Crystal record: InGa2As2Sb (Imm2)

The starting structure is that of GaAs (F-43m), with 1/3 of the Ga replaced by In and 1/3 of the As replaced by Sb in one ordered arrangement.

The geometry is from PBEsol (420 eV cutoff) under symmetry constraints. Values from the machine-learned potential PET-OMat-S and r2SCAN follow a separate relaxation.

Computing times, on virtual CPUs of a shared Intel Xeon (Granite Rapids) server
Method | k-points | One run
PBEsol | 6×6×6 | 79 s on 1 CPU
r2SCAN | 6×6×6 | 78 s on 1 CPU
PET-OMat-S | n/a | under 1 s on 1 CPU
One run is the wall time to compute the 6-atom cell from scratch, at fixed geometry with those k-points, plus any analysis of its bands, orbitals and charges, which differs between methods.

The crystal is orthorhombic, Imm2 (No. 44), with a = 4.190 Å, b = 12.662 Å, c = 5.943 Å. Its sites are Ga 4d (0, 0.1774, 0.990); As 4d (0, 0.3236, 0.261); In 2b (0, 1/2, 0.025); Sb 2a (0, 0, 0.222). In has 2 As at 2.64 and 2 Sb at 2.76 Å; Ga has 3 As at 2.46 to 2.50 and 1 Sb at 2.64 Å.

Property | PBEsol | PET-OMat-S | r2SCAN
Formation energy (eV/atom) | −0.183 | −0.211 | −0.326
Volume per atom (Å³) | 26.28 | 27.67 | 26.52
Bulk modulus (GPa) | 57 | 49 | 57
Highest TO phonon at Γ (cm⁻¹) | 255 | 240 | 257

It has no band gap in PBEsol.

At 0 K, PBEsol finds no imaginary vibration at the zone centre.